Relaxed structures: CoNi5

Films of CoNi5 with (001) faces were cut to different thicknesses. Each has the bulk's composition, and bare surfaces. Indices refer to the conventional cell of the ordered crystal (P2/m). On the cubic axes of the simpler crystal in which Co and Ni aren't told apart, (001) is of the type {111}. The in-plane lattice was held at the bulk's, and all atoms relaxed.

CoNi5 (P2/m), spin-polarized, relaxed in PBEsol (VASP):
{"group": "P2/m", "cell": {"a": 4.246, "b": 2.44, "c": 6.002, "beta": 90.24}, "sites": [["Co", "1a", 0, 0, 0], ["Ni", "1e", 0.5, 0.5, 0], ["Ni", "2m", 0.332, 0, 0.3315], ["Ni", "2n", 0.1665, 0.5, 0.6674]]}

The (001) surface of CoNi5 (P2/m), 6.0 Å film, spin-polarized, relaxed in PBEsol (VASP):
6
Lattice="4.2465 0 0 0 2.4401 0 0 0 16.9922" pbc="T T F"
Ni 2.825 0 6.523
Ni 0.681 1.22 6.532
Co 4.218 0 8.496
Ni 2.095 1.22 8.496
Ni 1.365 0 10.469
Ni 3.509 1.22 10.461

The (001) surface of CoNi5 (P2/m), 12.0 Å film, spin-polarized, relaxed in PBEsol (VASP):
12
Lattice="4.2465 0 0 0 2.4401 0 0 0 22.9944" pbc="T T F"
Ni 2.818 0 6.522
Ni 0.679 1.22 6.527
Co 4.213 0 8.484
Ni 2.093 1.22 8.501
Ni 1.372 0 10.486
Ni 3.504 1.22 10.492
Ni 2.79 0 12.508
Ni 0.659 1.22 12.503
Co 4.195 0 14.51
Ni 2.069 1.22 14.493
Ni 1.344 0 16.472
Ni 3.483 1.22 16.467

The (001) surface of CoNi5 (P2/m), 18.0 Å film, spin-polarized, relaxed in PBEsol (VASP):
18
Lattice="4.2465 0 0 0 2.4401 0 0 0 28.9965" pbc="T T F"
Ni 2.821 0 6.522
Ni 0.682 1.22 6.527
Co 4.214 0 8.484
Ni 2.094 1.22 8.501
Ni 1.371 0 10.486
Ni 3.502 1.22 10.49
Ni 2.788 0 12.508
Ni 0.659 1.22 12.5
Co 4.19 0 14.498
Ni 2.067 1.22 14.498
Ni 1.346 0 16.488
Ni 3.475 1.22 16.497
Ni 2.763 0 18.511
Ni 0.633 1.22 18.507
Co 4.167 0 20.513
Ni 2.04 1.22 20.495
Ni 1.313 0 22.475
Ni 3.452 1.22 22.469
